NaAc2FeO6 (Fm-3m)

The starting structure is a calculated one from the Alexandria database (agm004935310).

Method
Structure relaxed by r2SCAN in our DFT code. Also run on that structure: the hybrid HSE06 (our DFT code). Relaxed separately: PBEsol (our DFT code).

Computing times, on virtual CPUs of a shared AMD EPYC server
Method | k-points | One run
r2SCAN (our DFT code) | 7×7×7 | 59 s on 1 CPU
r2SCAN (VASP) | 7×7×7 | not given
PBEsol (our DFT code) | 7×7×7 | 47 s on 1 CPU
r2SCAN+rVV10 (our DFT code) | 7×7×7 | 33 s on 1 CPU
HISS (our DFT code) | 4×4×4 | 1.9 min on 4 CPUs
HSE06 (our DFT code) | 7×7×7 | 48 s on 16 CPUs
One run is the wall time to compute the 10-atom cell from scratch, at fixed geometry with those k-points, plus any analysis of its bands, orbitals and charges, which differs between methods.

A machine-learned potential finds that this structure, once disturbed, distorts and gains at least 27 meV per atom. Spin-orbit coupling is left out of the properties listed below, though the crystal holds Ac. Bulk NaAc2FeO6 was computed with parallel spins. At its relaxed geometry under PBEsol, the lower of two antiparallel starts ends about 25 meV per magnetic atom lower, so the moment, gap and stability given are not the ground state's.

Structure
data_NaAc2FeO6
_symmetry_space_group_name_H-M 'Fm-3m'
_symmetry_Int_Tables_number 225
_cell_length_a 7.942
_cell_length_b 7.942
_cell_length_c 7.942
_cell_angle_alpha 90
_cell_angle_beta 90
_cell_angle_gamma 90
loop_
_atom_site_label
_atom_site_fract_x
_atom_site_fract_y
_atom_site_fract_z
O1 0 0 0.2692
Na1 0 0 0
Fe1 0 0 0.5
Ac1 0.25 0.25 0.25

Na has 6 O at 2.14 Å; Fe has 6 O at 1.83 Å.

Properties
Property | Method and value
Band gap (eV) | r2SCAN gives 1.31, HSE06 gives 2.70, PBEsol gives 0.68
Formation energy (eV/atom) | r2SCAN gives −2.672, PBEsol gives −2.471
Spin moment per atom (μB) | r2SCAN gives 0.30, HSE06 gives 0.30, PBEsol gives 0.30
Volume per atom (Å³) | r2SCAN gives 12.53, PBEsol gives 12.26
Bulk modulus (GPa) | PBEsol gives 149
Harmonic-mean electron mass (m_e) | r2SCAN gives 1.436, HSE06 gives 0.728, PBEsol gives 1.083

In r2SCAN the valence edge is mainly O p; the conduction edge is mainly Fe d.

Stability
At 0 K, PBEsol finds it unstable in this magnetic order.